Trigonal Zr3VAl2N2 from first principles

This crystal was built from Zr3TiAl2N2 (P3m1; itself made from Zr2AlN by substitution) by replacing Ti by V.

How was it computed?
PBEsol: plane-wave DFT, gave the structure
PET-OMat-S: machine-learned potential, relaxed for itself

Computing times, on virtual CPUs of a shared Intel Xeon (Granite Rapids) server
Method | k-points | One run
PBEsol | 13×13×3 | 83 s on 1 CPU
r2SCAN | 13×13×3 | 48 s on 1 CPU
PET-OMat-S | n/a | under 1 s on 1 CPU
One run is the wall time to compute the 8-atom cell from scratch, at fixed geometry with those k-points, plus any analysis of its bands, orbitals and charges, which differs between methods.

The density of states is a broadened average over interpolated bands, and can be 20% or more from the value at the Fermi level itself. The resistivity is only the part that phonons cause in a perfect, ordered crystal, by the Boltzmann equation with harmonic phonons and no thermal expansion. In tests, half of 39 compounds measured 1.2 to 2 times PBEsol's, in part from their defects. A third measured more, carbides often several times as much, and a few somewhat less. The mean over directions is the inverse of the mean conductivity, and is near a polycrystal's value.

Where are the atoms?
Trigonal, P3m1 (No. 156), with a = 3.147 Å, c = 13.955 Å
N 1c (2/3, 1/3, 0.5047), 1c (2/3, 1/3, 0.9837)
Al 1b (1/3, 2/3, 0.2445), 1a (0, 0, 0.7664)
V 1b (1/3, 2/3, 0.9150)
Zr 1b (1/3, 2/3, 0.5977), 1a (0, 0, 0.0753), 1a (0, 0, 0.4126)

What is known of its stability?
At 0 K, PBEsol finds no imaginary vibration in a supercell of 144 atoms.

What does the calculation predict?
Property | PBEsol | PET-OMat-S
Formation energy (eV/atom) | −1.056 | −1.002
Volume per atom (Å³) | 14.96 | 15.42
Resistivity from phonons at 300 K (mean over directions), in μΩ cm | 66.2 | n/a
Bulk modulus (GPa) | 150 | 138
Density of states at E_F (states/eV per atom) | 0.60 | n/a
Shear modulus (GPa) | 96 | 91
Debye temperature from elasticity (K) | 552 | 540
Highest phonon at Γ (cm⁻¹) | 555 | 534

It has no band gap in PBEsol, and the states at the Fermi level are mainly Zr d and V d.